Relaxed structures: Pb3S2Se

In Pb3S2Se, one Se atom in 6 (site 2 of 2) was replaced by N, P or Cl. All runs used one cell of 36 atoms, in which the atoms and the lattice relaxed.

Pb3S2Se (Cm), relaxed in r2SCAN:
{"group": "Cm", "cell": {"a": 17.036, "b": 4.165, "c": 10.545, "beta": 111.88}, "sites": [["Pb", "2a", 0.0011, 0, 0.9849], ["Pb", "2a", 0.0016, 0.5, 0.4984], ["Pb", "2a", 0.1689, 0, 0.8242], ["Pb", "2a", 0.1728, 0.5, 0.339], ["Pb", "2a", 0.334, 0, 0.6635], ["Pb", "2a", 0.3384, 0.5, 0.167], ["S", "2a", 0.0493, 0.5, 0.7825], ["S", "2a", 0.1596, 0, 0.514], ["S", "2a", 0.3231, 0.5, 0.8364], ["S", "2a", 0.3821, 0.5, 0.4522], ["Se", "2a", 0.2105, 0, 0.1236], ["Se", "2a", 0.4915, 0, 0.1727]]}

Pb3S2Se (Cm), relaxed in PBEsol:
{"group": "Cm", "cell": {"a": 16.517, "b": 4.123, "c": 10.305, "beta": 110.61}, "sites": [["Pb", "2a", 0.0041, 0, 0.9813], ["Pb", "2a", 0.0049, 0.5, 0.4965], ["Pb", "2a", 0.1722, 0, 0.821], ["Pb", "2a", 0.1761, 0.5, 0.3369], ["Pb", "2a", 0.3372, 0, 0.6601], ["Pb", "2a", 0.3412, 0.5, 0.1627], ["S", "2a", 0.0458, 0.5, 0.7861], ["S", "2a", 0.156, 0, 0.5178], ["S", "2a", 0.3198, 0.5, 0.8389], ["S", "2a", 0.379, 0.5, 0.4546], ["Se", "2a", 0.2076, 0, 0.1268], ["Se", "2a", 0.489, 0, 0.1759]]}

N substituting for Se (site 2 of 2) in Pb3S2Se (Cm), 1 in 6, relaxed in r2SCAN:
36
Lattice="-3.8493 0 9.7143 8.3936 -6.1839 -0.0278 8.3936 6.1839 -0.0278" pbc="T T T"
Pb 16.686 0 0.115
S 10.79 -2.021 1.502
S 10.79 2.021 1.502
S 2.373 0 1.58
Pb 4.875 -2.126 1.736
Pb 13.24 0 1.659
Pb 4.875 2.126 1.736
S 6.795 -4.158 2.064
S 6.795 4.158 2.064
S 6.727 0 2.179
Pb 9.858 0 3.221
Pb 9.87 -4.126 3.251
Pb 9.87 4.126 3.251
S 3.925 -2.076 4.716
S 12.281 0 4.671
S 3.925 2.076 4.716
Pb 6.397 -4.14 4.831
Pb 6.397 4.14 4.831
Pb 6.401 0 4.896
S 8.31 -2.061 5.261
S -0.079 0 5.252
S 8.31 2.061 5.261
Pb 11.32 -2.07 6.383
Pb 11.32 2.07 6.383
Pb 3.212 0 6.718
Se 5.41 -4.088 7.972
Pb 7.814 -1.986 8.043
Pb -0.553 0 8.003
Pb 7.814 1.986 8.043
Se 5.41 4.088 7.972
N 4.909 0 8.272
Se 9.948 0 8.448
Se 1.399 -2.132 8.492
Se 1.399 2.132 8.492
Pb 4.495 -1.793 9.632
Pb 4.495 1.793 9.632

N substituting for Se (site 2 of 2) in Pb3S2Se (Cm), 1 in 6, relaxed in PBEsol:
36
Lattice="-3.6689 0 9.5496 8.1517 -6.106 0.0327 8.1517 6.106 0.0327" pbc="T T T"
Pb 16.172 0 0.28
S 10.537 -2.002 1.497
S 2.423 0 1.529
S 10.537 2.002 1.497
Pb 4.682 -2.098 1.753
Pb 12.832 0 1.768
Pb 4.682 2.098 1.753
S 6.706 -4.102 2.064
S 6.706 4.102 2.064
S 6.606 0 2.16
Pb 9.519 -4.1 3.313
Pb 9.519 0 3.277
Pb 9.519 4.1 3.313
S 3.914 -2.018 4.675
S 12.029 0 4.66
S 3.914 2.018 4.675
Pb 6.174 -4.094 4.832
Pb 6.174 4.094 4.832
Pb 6.195 0 4.876
S 0.048 0 5.133
S 8.182 -2.037 5.2
S 8.182 2.037 5.2
Pb 10.935 -2.053 6.411
Pb 10.935 2.053 6.411
Pb 3.194 0 6.68
Se 5.354 -4.026 7.881
Pb -0.487 0 7.911
Se 5.354 4.026 7.881
Pb 7.489 -1.865 8.015
Pb 7.489 1.865 8.015
N 5.001 0 8.173
Se 1.441 -2.14 8.365
Se 9.793 0 8.382
Se 1.441 2.14 8.365
Pb 4.394 -1.781 9.567
Pb 4.394 1.781 9.567

P substituting for Se (site 2 of 2) in Pb3S2Se (Cm), 1 in 6, relaxed in r2SCAN:
36
Lattice="-3.7934 0 9.7274 8.3952 -6.217 0.0201 8.3952 6.217 0.0201" pbc="T T T"
Pb 8.327 -1.945 0.059
Pb 8.327 1.945 0.059
Pb 16.681 0 0.218
S 10.769 -2.06 1.603
S 2.365 0 1.591
S 10.769 2.06 1.603
Pb 4.915 -2.081 1.733
Pb 4.915 2.081 1.733
Pb 13.229 0 1.784
S 6.772 -4.162 2.133
S 6.805 0 2.127
S 6.772 4.162 2.133
Pb 9.878 -4.145 3.31
Pb 9.838 0 3.309
Pb 9.878 4.145 3.31
S 3.903 -2.084 4.723
S 3.903 2.084 4.723
S 12.287 0 4.753
Pb 6.407 -4.159 4.914
Pb 6.407 4.159 4.914
Pb 6.414 0 4.992
S -0.088 0 5.315
S 8.306 -2.066 5.359
S 8.306 2.066 5.359
Pb 11.31 -2.081 6.494
Pb 3.092 0 6.55
Pb 11.31 2.081 6.494
P 5.527 0 7.998
Se 5.411 -4.149 8.05
Pb -0.43 0 8.103
Se 5.411 4.149 8.05
Pb 7.83 -2.008 8.152
Pb 7.83 2.008 8.152
Se 1.598 -2.067 8.524
Se 1.598 2.067 8.524
Se 9.943 0 8.552

P substituting for Se (site 2 of 2) in Pb3S2Se (Cm), 1 in 6, relaxed in PBEsol:
36
Lattice="-3.6356 0 9.5635 8.1769 -6.1446 0.0708 8.1769 6.1446 0.0708" pbc="T T T"
Pb 8.042 -1.936 0.168
Pb 8.042 1.936 0.168
Pb 16.187 0 0.353
S 2.398 0 1.55
S 10.579 -2.047 1.615
S 10.579 2.047 1.615
Pb 4.714 -2.061 1.776
Pb 4.714 2.061 1.776
Pb 12.83 0 1.868
S 6.69 -4.11 2.1
S 6.716 0 2.1
S 6.69 4.11 2.1
Pb 9.569 -4.103 3.355
Pb 9.512 0 3.363
Pb 9.569 4.103 3.355
S 3.913 -2.049 4.643
S 3.913 2.049 4.643
S 12.088 0 4.726
Pb 6.211 -4.115 4.889
Pb 6.211 4.115 4.889
Pb 6.196 0 4.99
S 0.019 0 5.207
S 8.208 -2.039 5.286
S 8.208 2.039 5.286
Pb 10.99 -2.057 6.493
Pb 2.966 0 6.506
Pb 10.99 2.057 6.493
Se 5.389 -4.104 7.933
P 5.44 0 7.91
Se 5.389 4.104 7.933
Pb -0.461 0 8.024
Pb 7.606 -1.974 8.117
Pb 7.606 1.974 8.117
Se 1.652 -2.049 8.384
Se 9.823 0 8.448
Se 1.652 2.049 8.384

Cl substituting for Se (site 2 of 2) in Pb3S2Se (Cm), 1 in 6, relaxed in r2SCAN:
36
Lattice="-3.7671 0 9.7871 8.4078 -6.2662 0.0478 8.4078 6.2662 0.0478" pbc="T T T"
Pb 8.023 -2.147 0.372
Pb 16.473 0 0.36
Pb 8.023 2.147 0.372
S 11.083 -2.076 1.42
S 2.707 0 1.399
S 11.083 2.076 1.42
Pb 4.558 -2.086 1.871
Pb 12.969 0 1.903
Pb 4.558 2.086 1.871
S 7.141 -4.169 2.055
S 7.141 4.169 2.055
S 7.054 0 2.179
Pb 9.565 -4.165 3.507
Pb 9.572 0 3.511
Pb 9.565 4.165 3.507
S 4.258 -2.067 4.69
S 12.658 0 4.723
S 4.258 2.067 4.69
Pb 6.209 0 4.957
Pb 6.15 -4.155 5.087
Pb 6.15 4.155 5.087
S 8.678 -2.086 5.211
S 0.296 0 5.169
S 8.678 2.086 5.211
Pb 2.682 0 6.579
Pb 11.155 -2.074 6.652
Pb 11.155 2.074 6.652
Se 5.666 -4.128 8.05
Cl 5.631 0 8.079
Se 5.666 4.128 8.05
Pb 7.811 -2.145 8.436
Pb -0.712 0 8.393
Pb 7.811 2.145 8.436
Se 1.742 -2.127 8.489
Se 10.236 0 8.536
Se 1.742 2.127 8.489

Cl substituting for Se (site 2 of 2) in Pb3S2Se (Cm), 1 in 6, relaxed in PBEsol:
36
Lattice="-3.6066 0 9.6169 8.1897 -6.1928 0.1008 8.1897 6.1928 0.1008" pbc="T T T"
Pb 7.899 -2.129 0.404
Pb 16.114 0 0.436
Pb 7.899 2.129 0.404
S 2.576 0 1.431
S 10.723 -2.028 1.524
S 10.723 2.028 1.524
Pb 4.52 -2.063 1.857
Pb 12.718 0 1.931
Pb 4.52 2.063 1.857
S 6.896 -4.117 2.104
S 6.896 4.117 2.104
S 6.802 0 2.188
Pb 9.416 -4.112 3.486
Pb 9.447 0 3.476
Pb 9.416 4.112 3.486
S 4.1 -2.059 4.689
S 4.1 2.059 4.689
S 12.24 0 4.758
Pb 6.164 0 4.934
Pb 6.115 -4.102 5.007
Pb 6.115 4.102 5.007
S 0.251 0 5.124
S 8.378 -2.079 5.237
S 8.378 2.079 5.237
Pb 2.718 0 6.441
Pb 10.991 -2.053 6.582
Pb 10.991 2.053 6.582
Se 5.5 -4.088 7.979
Cl 5.463 0 8.019
Se 5.5 4.088 7.979
Pb -0.571 0 8.216
Pb 7.722 -2.104 8.294
Pb 7.722 2.104 8.294
Se 1.711 -2.084 8.408
Se 1.711 2.084 8.408
Se 9.957 0 8.518
